Relaxed structures: MnFe

In MnFe, every Mn atom was replaced by V, Co, Pd or Re. Each began in the structure of MnFe, and the atoms and the lattice relaxed within its symmetry.

MnFe (C2/m), relaxed in PBEsol (VASP):
{"group": "C2/m", "cell": {"a": 8.836, "b": 2.438, "c": 4.242, "beta": 118.59}, "sites": [["Fe", "4i", 0.1255, 0.5, 0.9591], ["Mn", "4i", 0.1234, 0, 0.4584]]}

MnFe (C2/m), relaxed in r2SCAN (GPAW):
{"group": "C2/m", "cell": {"a": 8.897, "b": 2.45, "c": 4.27, "beta": 118.6}, "sites": [["Fe", "4i", 0.1253, 0.5, 0.9593], ["Mn", "4i", 0.1223, 0, 0.4581]]}

MnFe (C2/m), relaxed in WC (SIESTA):
{"group": "C2/m", "cell": {"a": 8.864, "b": 2.443, "c": 4.25, "beta": 118.56}, "sites": [["Fe", "4i", 0.1254, 0.5, 0.9592], ["Mn", "4i", 0.1233, 0, 0.4587]]}

VFe (Imma), spin-polarized, relaxed in PBEsol (VASP):
{"group": "Imma", "cell": {"a": 2.877, "b": 3.952, "c": 8.058}, "sites": [["Fe", "4e", 0, 0.25, 0.1198], ["V", "4e", 0, 0.25, 0.6248]]}

CoFe (C2/m), spin-polarized, relaxed in PBEsol (VASP):
{"group": "C2/m", "cell": {"a": 8.784, "b": 2.426, "c": 4.204, "beta": 118.42}, "sites": [["Co", "4i", 0.1238, 0, 0.7917], ["Fe", "4i", 0.1262, 0.5, 0.293]]}

ReFe (C2/m), relaxed in r2SCAN (GPAW):
{"group": "C2/m", "cell": {"a": 9.439, "b": 2.632, "c": 4.499, "beta": 116.94}, "sites": [["Fe", "4i", 0.1289, 0.5, 0.3011], ["Re", "4i", 0.1178, 0, 0.7897]]}

ReFe (C2/m), relaxed in WC (SIESTA):
{"group": "C2/m", "cell": {"a": 9.399, "b": 2.633, "c": 4.478, "beta": 116.56}, "sites": [["Fe", "4i", 0.1302, 0.5, 0.3029], ["Re", "4i", 0.1178, 0, 0.7908]]}

ReFe (C2/m), held on the lattice of MnFe, relaxed in PBEsol (VASP):
{"group": "C2/m", "cell": {"a": 8.836, "b": 2.438, "c": 4.241, "beta": 118.59}, "sites": [["Fe", "4i", 0.1325, 0.5, 0.962], ["Re", "4i", 0.1172, 0, 0.4401]]}
